Relaxed structures: Zr3GeO8

In Zr3GeO8, every Ge atom was replaced by Si or Hf. Each began in the structure of Zr3GeO8, and the atoms and the lattice relaxed within its symmetry.

Zr3GeO8 (I-42m), relaxed in r2SCAN:
{"group": "I-42m", "cell": {"a": 5.015, "c": 10.494}, "sites": [["Ge", "2a", 0, 0, 0], ["O", "8i", 0.1961, 0.1961, 0.6598], ["O", "8i", 0.2132, 0.2132, 0.9113], ["Zr", "2b", 0, 0, 0.5], ["Zr", "4d", 0, 0.5, 0.25]]}

Zr3SiO8 (I-42m), relaxed in r2SCAN:
{"group": "I-42m", "cell": {"a": 4.966, "c": 10.455}, "sites": [["O", "8i", 0.1893, 0.1893, 0.6613], ["O", "8i", 0.201, 0.201, 0.9161], ["Si", "2a", 0, 0, 0], ["Zr", "2b", 0, 0, 0.5], ["Zr", "4d", 0, 0.5, 0.25]]}

Zr3SiO8 (I-42m), held on the lattice of Zr3GeO8, relaxed in r2SCAN:
{"group": "I-42m", "cell": {"a": 5.015, "c": 10.494}, "sites": [["O", "8i", 0.1885, 0.1885, 0.6621], ["O", "8i", 0.2005, 0.2005, 0.9168], ["Si", "2a", 0, 0, 0], ["Zr", "2b", 0, 0, 0.5], ["Zr", "4d", 0, 0.5, 0.25]]}

Zr3SiO8 (I-42m), held on the lattice of Zr3GeO8, relaxed in PBEsol:
{"group": "I-42m", "cell": {"a": 5.0, "c": 10.429}, "sites": [["O", "8i", 0.1895, 0.1895, 0.6613], ["O", "8i", 0.202, 0.202, 0.9157], ["Si", "2a", 0, 0, 0], ["Zr", "2b", 0, 0, 0.5], ["Zr", "4d", 0, 0.5, 0.25]]}
